Monoclinic Pd2Au2Ag3 from first principles

The starting structure is a calculated one from the Alexandria database (agm003306373).

Structure relaxed by r2SCAN in our DFT code. Also run on that structure: the hybrid HISS (our DFT code). Relaxed separately: PBEsol (our DFT code) and the machine-learned potential PET-OMAD-S.

Computing times, on virtual CPUs of a shared AMD EPYC server
Method | k-points | One run
r2SCAN (our DFT code) | 9×9×6 | 2.1 min on 1 CPU
r2SCAN (VASP) | 9×9×6 | not given
PBEsol (our DFT code) | 9×9×6 | 73 s on 1 CPU
MS-B86bl (VASP) | 9×9×6 | not given
r2SCAN+SOC (our DFT code) | 9×9×6 | 73 s on 4 CPUs
HSE06 (our DFT code) | 9×9×6 | 71 s on 8 CPUs
HISS (our DFT code) | 9×9×6 | 71 s on 8 CPUs
PET-OMAD-S | n/a | under 1 s on 1 CPU
One run is the wall time to compute the 7-atom cell from scratch, at fixed geometry with those k-points, plus any analysis of its bands, orbitals and charges, which differs between methods.

HISS tends to make a metal's bands too wide and its moments too large, so a GGA is often nearer to measurement. HISS is a doubly range-separated hybrid on PBE, with exact exchange only at middle range. The density of states is a broadened average over interpolated bands, and can be 20% or more from the value at the Fermi level itself.

data_Pd2Au2Ag3
_symmetry_space_group_name_H-M 'C2/m'
_symmetry_Int_Tables_number 12
_cell_length_a 9.026
_cell_length_b 4.078
_cell_length_c 6.374
_cell_angle_alpha 90
_cell_angle_beta 98.32
_cell_angle_gamma 90
loop_
_atom_site_label
_atom_site_fract_x
_atom_site_fract_y
_atom_site_fract_z
Pd1 0.7142 0 0.1402
Ag1 0 0 0
Ag2 0.1438 0 0.4283
Au1 0.4269 0 0.2816

Property | r2SCAN | PBEsol | PET-OMAD-S | HISS
Formation energy (eV/atom) | −0.117 | −0.087 | −0.071 | n/a
Volume per atom (Å³) | 16.58 | 16.05 | 16.02 | n/a
Bulk modulus (GPa) | n/a | 157 | 148 | n/a
Density of states at E_F (states/eV per atom) | 0.29 | 0.31 | n/a | 0.22
Shear modulus (GPa) | n/a | 45 | 44 | n/a
Debye temperature from elasticity (K) | n/a | 241 | 237 | n/a
Highest phonon at Γ (cm⁻¹) | n/a | 180 | 179 | n/a

It has no band gap in r2SCAN. It has none in HSE06 or HISS either.

At 0 K, PBEsol finds no imaginary vibration at the zone centre.